Relaxed structures: SrTl

The outermost plane of Sr on both faces of a (110) film of SrTl was replaced by Li, Mg or Ba. The film has 6 atoms in its cell. They relaxed, at the in-plane lattice that an earlier step gave it.

A (110) film of SrTl, about 8 Å thick, relaxed in PBEsol (our DFT code):
6
Lattice="4.0215 0 0 0 5.6872 0 0 0 18.6829" pbc="T T F"
Sr 0 2.844 6.482
Tl 2.011 0 6.558
Sr 0 0 9.341
Tl 2.011 2.844 9.341
Tl 2.011 0 12.125
Sr 0 2.844 12.201

A (110) film of SrTl, about 8 Å thick, relaxed in r2SCAN (GPAW):
6
Lattice="4.0215 0 0 0 5.6872 0 0 0 18.6829" pbc="T T F"
Sr 0 2.844 6.415
Tl 2.011 0 6.493
Sr 0 0 9.341
Tl 2.011 2.844 9.341
Tl 2.011 0 12.19
Sr 0 2.844 12.268

A (110) film of SrTl, about 8 Å thick, with Li for the outermost Sr, relaxed in PBEsol (our DFT code):
6
Lattice="4.0215 0 0 0 5.6872 0 0 0 18.7297" pbc="T T F"
Tl 2.011 0 6.732
Li 0 2.844 7.096
Sr 0 0 9.365
Tl 2.011 2.844 9.365
Li 0 2.844 11.634
Tl 2.011 0 11.998

A (110) film of SrTl, about 8 Å thick, with Li for the outermost Sr, relaxed in r2SCAN (GPAW):
6
Lattice="4.0215 0 0 0 5.6872 0 0 0 18.7297" pbc="T T F"
Tl 2.011 0 6.655
Li 0 2.844 7.071
Sr 0 0 9.365
Tl 2.011 2.844 9.365
Li 0 2.844 11.658
Tl 2.011 0 12.075

A (110) film of SrTl, about 8 Å thick, with Mg for the outermost Sr, relaxed in PBEsol (our DFT code):
6
Lattice="4.0215 0 0 0 5.6872 0 0 0 18.7297" pbc="T T F"
Tl 2.011 0 6.643
Mg 0 2.844 7.038
Sr 0 0 9.365
Tl 2.011 2.844 9.365
Mg 0 2.844 11.692
Tl 2.011 0 12.086

A (110) film of SrTl, about 8 Å thick, with Mg for the outermost Sr, relaxed in r2SCAN (GPAW):
6
Lattice="4.0215 0 0 0 5.6872 0 0 0 18.7297" pbc="T T F"
Tl 2.011 0 6.563
Mg 0 2.844 7.028
Sr 0 0 9.365
Tl 2.011 2.844 9.365
Mg 0 2.844 11.701
Tl 2.011 0 12.167

A (110) film of SrTl, about 8 Å thick, with Ba for the outermost Sr, relaxed in PBEsol (our DFT code):
6
Lattice="4.0215 0 0 0 5.6872 0 0 0 18.7297" pbc="T T F"
Ba 0 2.844 6.342
Tl 2.011 0 6.588
Sr 0 0 9.365
Tl 2.011 2.844 9.365
Tl 2.011 0 12.142
Ba 0 2.844 12.388

A (110) film of SrTl, about 8 Å thick, with Ba for the outermost Sr, relaxed in r2SCAN (GPAW):
6
Lattice="4.0215 0 0 0 5.6872 0 0 0 18.7297" pbc="T T F"
Ba 0 2.844 6.254
Tl 2.011 0 6.551
Sr 0 0 9.365
Tl 2.011 2.844 9.365
Tl 2.011 0 12.178
Ba 0 2.844 12.476
